Computed properties of Ti4SSeTe6 (Pm)

This crystal was derived from Mo4SSeTe6 (Pm; itself made from Mo2SeTe3 by substitution) by replacing Mo by Ti.

We optimised the atoms and lattice with plane-wave rev-vdW-DF2 in VASP, keeping the symmetry. We then ran r2SCAN+rVV10 (VASP) on the result.

Computing times, on virtual CPUs of a shared server
Method | k-points | Work | Runs | Total CPU time
rev-vdW-DF2 (VASP) | 5×9×2 | 4 cells of 12 atoms, relaxed | 45 | 16 h
r2SCAN+rVV10 (VASP) | 5×9×2 | 4 cells of 12 atoms, fixed geometry | 15 | 1.9 h
This crystal was computed as one of a series. A total includes any relaxation, mostly from another method's geometry, and further runs for band edges, spin states, other properties or references, whose cells and meshes can differ.

The density of states is a broadened average over interpolated bands, and can be 20% or more from the value at the Fermi level itself. The formation energy's elemental references include the S8 molecule.

The crystal is monoclinic (Pm). Its primitive cell in fractional coordinates:
a, b, c = 6.317, 3.653, 13.291 Å; α, β, γ = 90°, 90.06°, 90°
S 0.9984 0 0.1345
Se 0.4982 0.5 0.1227
Ti 0.001 0 0.7561
Ti 0.3265 0 0.2309
Ti 0.5011 0.5 0.756
Ti 0.8381 0.5 0.2297
Te 0.3348 0 0.8913
Te 0.3342 0 0.6203
Te 0.9986 0 0.3752
Te 0.8349 0.5 0.8919
Te 0.8343 0.5 0.6206
Te 0.4998 0.5 0.3708

Property | Method and value
Formation energy (eV/atom) | rev-vdW-DF2 gives −0.746
Volume per atom (Å³) | rev-vdW-DF2 gives 25.56
Density of states within 0.4 eV of E_F (states/eV per atom) | rev-vdW-DF2 gives 0.64, r2SCAN+rVV10 gives 0.44

It has no band gap in rev-vdW-DF2, and the states at the Fermi level are mainly Ti d and Te p.